Computed properties of K2HgGeSe4 (I-42m)

The starting structure is a calculated one, made by putting other elements into a structure from the Materials Project or the Crystallography Open Database and relaxing it with the learned potential PET-OMat.

r2SCAN: meta-GGA DFT (VASP), gave the structure
HSE06: hybrid DFT (VASP), relaxed for itself
PBEsol: plane-wave DFT (GPAW), relaxed for itself

Computing times, on virtual CPUs of a shared AMD EPYC server
Method | k-points | One run
r2SCAN (VASP) | 5×5×5 | not given
PBEsol (GPAW) | 5×5×5 | 1.7 min on 2 CPUs
mBJ (VASP) | 5×5×5 | not given
MS1 (VASP) | 5×5×5 | not given
HSE12s (VASP) | 3×3×3 | not given
HSE06 (VASP) | 3×3×3 | not given
One run is the wall time to compute the 8-atom cell from scratch, at fixed geometry with those k-points, plus any analysis of its bands, orbitals and charges, which differs between methods. Semilocal runs correct the energies, forces and stresses of HSE12s (VASP) and HSE06 (VASP) for a coarse k-mesh, and a single run's time leaves them out.

Spin-orbit coupling is left out of the properties listed below, though the crystal holds Hg. The HSE06 k-mesh is coarse, which can put its gap about 0.05 eV off.

The crystal is tetragonal (I-42m). Its primitive cell in fractional coordinates:
a, b, c = 6.663, 6.663, 6.663 Å; α, β, γ = 105.7°, 105.7°, 117.31°
K 0 0.5 0.5
K 0.5 0 0.5
Ge 0.5 0.5 0
Se 0.4505 0.1219 0
Se 0.8781 0.8781 0.3286
Se 0.1219 0.4505 0
Se 0.5495 0.5495 0.6714
Hg 0 0 0

Hg has 4 Se at 2.73 Å; Ge has 4 Se at 2.39 Å.

Band gap (eV): r2SCAN gives 1.83, HSE06 gives 2.54, PBEsol gives 1.40
Formation energy (eV/atom): r2SCAN gives −0.830, HSE06 gives −0.796, PBEsol gives −0.703
Volume per atom (Å³): r2SCAN gives 28.06, HSE06 gives 28.58, PBEsol gives 26.97
Bulk modulus (GPa): r2SCAN gives 24, PBEsol gives 23
Harmonic-mean electron mass (m_e): r2SCAN gives 0.450, HSE06 gives 0.442, PBEsol gives 0.406
Shear modulus (GPa): r2SCAN gives 12, PBEsol gives 11

In r2SCAN the gap is indirect; the valence edge is mainly Se p; the conduction edge is mainly Se p and Ge s.

At 0 K, PBEsol finds no imaginary vibration at the zone centre.